Relaxed structures: CdSnAs2

The amount of O in CdSnAs2 was varied, by putting it in place of one As atom in cells of 32 and 8 atoms. In each cell the atoms and the lattice relaxed.

O substituting for As in CdSnAs2 (I-42d), 6.25% O, relaxed in PBEsol:
32
Lattice="-6.0673 -6.0731 -0.0023 -6.0673 6.0731 -0.0023 -0.0044 -6.0731 -11.7741" pbc="T T T"
Sn -9.055 -9.033 -11.666
Cd -6.101 -6.113 -11.65
As -7.67 -4.536 -10.252
As -4.571 -7.692 -10.216
As -1.449 -4.532 -10.213
As -4.564 -1.416 -10.235
Sn -3.027 -6.091 -8.836
Cd -6.081 -3.016 -8.837
Sn -9.218 -5.94 -8.653
Cd -5.868 -9.312 -8.572
As -7.573 -7.586 -7.391
O -10.621 -4.839 -7.363
As -4.553 -4.562 -7.36
As -7.6 -1.513 -7.333
Cd -9.306 -3.239 -6.151
Sn -5.956 0.133 -6.07
Sn -6.079 -6.091 -5.885
Cd -3.026 -3.016 -5.884
As -7.658 -4.532 -4.508
As -10.603 -1.619 -4.507
As -4.542 -1.416 -4.486
As -7.504 1.537 -4.471
Sn -6.119 -2.959 -3.057
Cd -9.072 -0.04 -3.073
Cd -3.062 0.069 -2.902
Sn -6.045 3.031 -2.902
As -4.552 -4.524 -1.626
As -7.585 -1.482 -1.475
As -1.517 -1.489 -1.472
As -4.55 1.549 -1.321
Cd -6.04 -6.004 -0.045
Sn -3.057 -3.042 -0.045

O substituting for As in CdSnAs2 (I-42d), 6.25% O, relaxed in HSE06:
32
Lattice="-6.0915 -6.0996 -0.003 -6.0915 6.0996 -0.003 -0.0059 -6.0996 -11.8847" pbc="T T T"
Sn -9.102 -9.078 -11.791
Cd -6.134 -6.129 -11.772
As -4.563 -7.707 -10.321
As -7.739 -4.564 -10.345
As -1.494 -4.558 -10.324
As -4.561 -1.434 -10.334
Sn -3.043 -6.111 -8.915
Cd -6.113 -3.038 -8.931
Cd -5.927 -9.324 -8.688
Sn -9.278 -5.967 -8.728
As -7.618 -7.582 -7.447
O -10.664 -4.908 -7.433
As -4.572 -4.6 -7.43
As -7.618 -1.483 -7.416
Cd -9.309 -3.224 -6.175
Sn -5.958 0.132 -6.135
Sn -6.102 -6.111 -5.946
Cd -3.032 -3.038 -5.93
As -7.651 -4.558 -4.536
As -10.673 -1.607 -4.542
As -4.583 -1.434 -4.526
As -7.497 1.536 -4.519
Sn -6.134 -2.978 -3.072
Cd -9.102 -0.029 -3.092
Cd -3.072 0.055 -2.932
Sn -6.069 3.044 -2.94
As -4.569 -4.522 -1.621
As -7.615 -1.519 -1.489
As -1.524 -1.532 -1.486
As -4.57 1.578 -1.355
Cd -6.067 -6.045 -0.043
Sn -3.069 -3.056 -0.036

O substituting for As in CdSnAs2 (I-42d), 25% O, relaxed in PBEsol:
8
Lattice="-5.8873 0 0.0179 0 5.927 0 -2.9253 -2.9635 -5.6629" pbc="T T T"
As -4.339 -1.432 -4.254
As -7.408 1.531 -4.218
Sn -5.999 3.158 -2.727
Cd -2.713 -0.151 -2.628
As -4.411 1.517 -1.405
O -1.467 4.224 -1.413
Cd -0.222 5.776 -0.199
Sn -2.823 3.158 -0.083

O substituting for As in CdSnAs2 (I-42d), 25% O, relaxed in HSE06:
8
Lattice="-5.9222 0 0.0074 0 5.937 0 -2.9529 -2.9685 -5.7106" pbc="T T T"
As -4.404 -1.44 -4.3
As -7.428 1.528 -4.257
Sn -6.048 3.167 -2.757
Cd -2.76 -0.153 -2.666
As -4.44 1.563 -1.423
O -1.479 4.195 -1.427
Cd -0.197 5.784 -0.188
Sn -2.831 3.167 -0.089
